Relaxed structures: CdHgSeTe

Films of CdHgSeTe with (11-20) faces were cut to different thicknesses. Each has the bulk's composition, and bare surfaces. Indices refer to the conventional cell of the ordered crystal (P3m1). The in-plane lattice was held at the bulk's, and all atoms relaxed.

The (11-20) surface of CdHgSeTe (P3m1), 4.4 Å film, relaxed in LDA (VASP):
8
Lattice="7.2314 0 0 0 7.6539 0 0 0 15.2094" pbc="T T F"
Te 2.589 6.498 6.128
Se 6.17 1.181 6.413
Hg 0.108 6.642 7.239
Cd 3.788 0.987 7.333
Cd 3.788 4.814 7.876
Hg 0.108 2.816 7.97
Se 6.17 5.008 8.796
Te 2.589 2.671 9.081

The (11-20) surface of CdHgSeTe (P3m1), 6.6 Å film, relaxed in LDA (VASP):
12
Lattice="7.2314 0 0 0 7.6539 0 0 0 17.4188" pbc="T T F"
Te 2.676 6.162 6.248
Se 6.257 1.4 6.43
Cd 3.824 0.853 6.968
Hg 0.165 6.827 7.024
Hg 6.958 2.499 8.709
Te 2.582 2.588 8.709
Se 6.229 5.124 8.709
Cd 3.583 5.23 8.709
Hg 0.165 6.827 10.395
Cd 3.824 0.853 10.451
Se 6.257 1.4 10.989
Te 2.676 6.162 11.171

The (11-20) surface of CdHgSeTe (P3m1), 8.8 Å film, relaxed in LDA (VASP):
16
Lattice="7.2314 0 0 0 7.6539 0 0 0 19.6283" pbc="T T F"
Te 2.676 6.249 6.126
Se 6.269 1.328 6.491
Cd 3.844 0.836 7.108
Hg 0.207 6.77 7.113
Cd 3.619 5.193 8.492
Hg 7.052 2.538 8.658
Se 6.24 5.103 8.739
Te 2.634 2.598 8.812
Te 2.634 6.425 10.817
Se 6.24 1.276 10.89
Hg 7.052 6.365 10.971
Cd 3.619 1.366 11.136
Hg 0.207 2.943 12.516
Cd 3.844 4.663 12.521
Se 6.269 5.155 13.137
Te 2.676 2.422 13.502
